Relaxed structures: TaC

In TaC, one C atom in 18 was replaced by O, S or Se. All runs used one cell of 36 atoms, in which the atoms and the lattice relaxed.

O substituting for C in TaC (P-6m2), 1 in 18, relaxed in PBE (VASP):
{"group": "R3m", "cell": {"a": 9.144, "c": 17.313}, "sites": [["C", "3a", 0, 0, 0.1108], ["C", "3a", 0, 0, 0.2778], ["C", "3a", 0, 0, 0.4443], ["C", "3a", 0, 0, 0.6136], ["C", "3a", 0, 0, 0.9418], ["C", "18c", 0.0012, 0.3343, 0.2778], ["C", "18c", 0.0017, 0.3368, 0.4445], ["O", "3a", 0, 0, 0.7781], ["Ta", "9b", 0.2192, 0.4385, 0.5303], ["Ta", "9b", 0.2196, 0.4393, 0.3598], ["Ta", "9b", 0.2201, 0.1101, 0.3605], ["Ta", "9b", 0.2211, 0.1106, 0.5279], ["Ta", "9b", 0.2212, 0.1106, 0.1932], ["Ta", "9b", 0.222, 0.4439, 0.695]]}

S substituting for C in TaC (P-6m2), 1 in 18, relaxed in PBE (VASP):
{"group": "R3m", "cell": {"a": 9.21, "c": 17.438}, "sites": [["C", "3a", 0, 0, 0.1117], ["C", "3a", 0, 0, 0.2781], ["C", "3a", 0, 0, 0.4433], ["C", "3a", 0, 0, 0.6108], ["C", "3a", 0, 0, 0.9446], ["C", "18c", 0.0015, 0.334, 0.9443], ["C", "18c", 0.0021, 0.3353, 0.7777], ["S", "3a", 0, 0, 0.7782], ["Ta", "9b", 0.2143, 0.4285, 0.3568], ["Ta", "9b", 0.2143, 0.4287, 0.533], ["Ta", "9b", 0.2189, 0.1095, 0.5264], ["Ta", "9b", 0.2191, 0.1095, 0.3606], ["Ta", "9b", 0.2207, 0.1104, 0.1936], ["Ta", "9b", 0.2211, 0.1106, 0.0299]]}

Se substituting for C in TaC (P-6m2), 1 in 18, relaxed in PBE (VASP):
{"group": "R3m", "cell": {"a": 9.245, "c": 17.505}, "sites": [["C", "3a", 0, 0, 0.1121], ["C", "3a", 0, 0, 0.2781], ["C", "3a", 0, 0, 0.4429], ["C", "3a", 0, 0, 0.61], ["C", "3a", 0, 0, 0.9454], ["C", "18c", 0.0011, 0.3312, 0.111], ["C", "18c", 0.0027, 0.3346, 0.9441], ["Se", "3a", 0, 0, 0.7782], ["Ta", "9b", 0.2111, 0.4222, 0.3553], ["Ta", "9b", 0.2114, 0.4229, 0.5347], ["Ta", "9b", 0.218, 0.109, 0.5259], ["Ta", "9b", 0.2183, 0.1092, 0.3607], ["Ta", "9b", 0.2201, 0.1101, 0.0307], ["Ta", "9b", 0.2206, 0.1103, 0.1936]]}
